Relaxed structures from a DFT study of Bi on Si's site in SiO2 (P3221)

They can include metastable forms and reference structures, such as a clean host or a free molecule. Learned potentials proposed many of the starting structures, and made any amorphous part.

A periodic cell (BiO48Si23, charge -2, atomic moments summing to 0.7 μB), relaxed in r2SCAN:
72
Lattice="-4.9196 -8.521 0 -9.8392 0 0 0 0 -10.8317" pbc="T T T"
Si -8.47 -6.249 -10.784
Si -10.928 -2.056 -10.811
Si -6.087 -2.1 -10.802
Si -13.316 -6.221 -10.742
O -9.47 -1.861 -10.164
O -4.607 -1.861 -10.211
O -11.891 -5.955 -10.073
O -7.029 -5.956 -10.112
O -9.487 -6.864 -9.725
O -2.13 -2.511 -9.666
O -4.578 -6.622 -9.631
O -7.049 -2.633 -9.625
Si -8.573 -2.688 -9.056
O -9.171 -4.219 -8.99
Si -3.581 -2.233 -9.023
Si -10.897 -6.614 -8.911
Si -6.002 -6.353 -8.933
O -11.419 -8.034 -8.46
O -6.439 -7.759 -8.259
O -4.046 -3.55 -8.231
O -3.486 -0.988 -8.011
O -6.004 -5.191 -7.808
O -10.708 -5.564 -7.705
O -8.906 -2.562 -7.461
Si -9.783 -4.205 -7.376
Bi -8.288 -0.147 -7.322
Si -7.442 -8.499 -7.224
Si -5.099 -4.042 -7.099
O -13.432 -6.487 -6.982
O -6.024 -2.805 -6.657
O -8.346 -7.421 -6.473
O -11.012 -3.406 -6.527
O -8.793 -4.827 -6.198
O -1.612 -0.794 -6.179
O -6.692 -0.407 -5.81
O -4.372 -4.478 -5.709
Si -3.679 -5.95 -5.501
Si -10.989 -2.185 -5.487
Si -8.518 -6.198 -5.434
Si -6.111 -1.804 -5.372
O -9.565 -1.867 -4.788
O -12.128 -5.853 -4.683
O -4.624 -1.668 -4.714
O -7.14 -6.003 -4.615
O -4.647 -6.786 -4.462
O -9.644 -6.642 -4.363
O -2.171 -2.512 -4.27
O -7.043 -2.518 -4.22
Si -11.073 -6.468 -3.651
Si -6.003 -6.563 -3.632
Si -8.52 -2.266 -3.634
Si -3.605 -2.226 -3.607
O -6.457 -7.969 -2.974
O -11.522 -7.858 -2.951
O -9.033 -3.64 -2.962
O -4.114 -3.587 -2.917
O -8.491 -1.099 -2.496
O -5.814 -5.512 -2.418
O -10.927 -5.405 -2.435
O -3.462 -1.123 -2.424
Si -9.954 -4.293 -1.813
Si -4.98 -4.301 -1.77
Si -7.511 -0.014 -1.797
Si -2.485 -0.01 -1.788
O -8.273 -7.355 -1.138
O -6.009 -3.256 -1.108
O -10.896 -3.167 -1.147
O -13.289 -7.399 -1.037
O -8.957 -4.928 -0.735
O -6.58 -0.756 -0.707
O -3.975 -4.861 -0.638
O -1.563 -0.658 -0.63
